Relaxed structures: GaAl3N4

Shear strain was applied to GaAl3N4 between [001] and [110]. The strain is the decrease of the right angle between them, in hundredths of a radian. Only the atoms relaxed in the strained cells.

GaAl3N4 (P-43m), +1.8% shear strain between [001] and [110], relaxed in PBEsol (VASP):
{"group": "Cm", "cell": {"a": 6.232, "b": 6.232, "c": 4.407, "beta": 91.03}, "sites": [["Al", "2a", 0.0009, 0.5, 0], ["Al", "4b", 0.2508, 0.2501, 0.5], ["Ga", "2a", 0.0013, 0, 0], ["N", "2a", 0.2439, 0.5, 0.7449], ["N", "2a", 0.2544, 0, 0.7445], ["N", "4b", 0.499, 0.2448, 0.2552]]}

GaAl3N4 (P-43m), +3.6% shear strain between [001] and [110], relaxed in PBEsol (VASP):
{"group": "Cm", "cell": {"a": 6.233, "b": 6.232, "c": 4.407, "beta": 92.06}, "sites": [["Al", "2a", 0.4982, 0, 0.9998], ["Al", "4b", 0.2484, 0.2498, 0.4999], ["Ga", "2a", 0.4975, 0.5, 0.9998], ["N", "2a", 0.2464, 0.5, 0.2559], ["N", "2a", 0.2569, 0, 0.255], ["N", "4b", 0.0021, 0.2552, 0.7449]]}

GaAl3N4 (P-43m), +5.4% shear strain between [001] and [110], relaxed in PBEsol (VASP):
{"group": "Cm", "cell": {"a": 6.234, "b": 6.232, "c": 4.408, "beta": 93.09}, "sites": [["Al", "2a", 0.4974, 0, 0.9996], ["Al", "4b", 0.2476, 0.2497, 0.4997], ["Ga", "2a", 0.4962, 0.5, 0.9996], ["N", "2a", 0.2472, 0.5, 0.2563], ["N", "2a", 0.2577, 0, 0.2549], ["N", "4b", 0.0031, 0.2552, 0.7451]]}

GaAl3N4 (P-43m), +5.4% shear strain between [001] and [110], relaxed in r2SCAN (VASP):
{"group": "Cm", "cell": {"a": 6.227, "b": 6.225, "c": 4.403, "beta": 93.09}, "sites": [["Al", "2a", 0.4975, 0, 0.9996], ["Al", "4b", 0.2479, 0.2497, 0.4997], ["Ga", "2a", 0.4962, 0.5, 0.9996], ["N", "2a", 0.2463, 0.5, 0.2571], ["N", "2a", 0.2581, 0, 0.2555], ["N", "4b", 0.0031, 0.2559, 0.7444]]}

GaAl3N4 (P-43m), +5.4% shear strain between [001] and [110], relaxed in LDA (CP2K):
{"group": "Cm", "cell": {"a": 6.181, "b": 6.178, "c": 4.37, "beta": 93.09}, "sites": [["Al", "2a", 0.4975, 0, 0.9996], ["Al", "4b", 0.2479, 0.2497, 0.4997], ["Ga", "2a", 0.4959, 0.5, 0.9997], ["N", "2a", 0.2464, 0.5, 0.2571], ["N", "2a", 0.2582, 0, 0.2555], ["N", "4b", 0.0031, 0.2559, 0.7444]]}
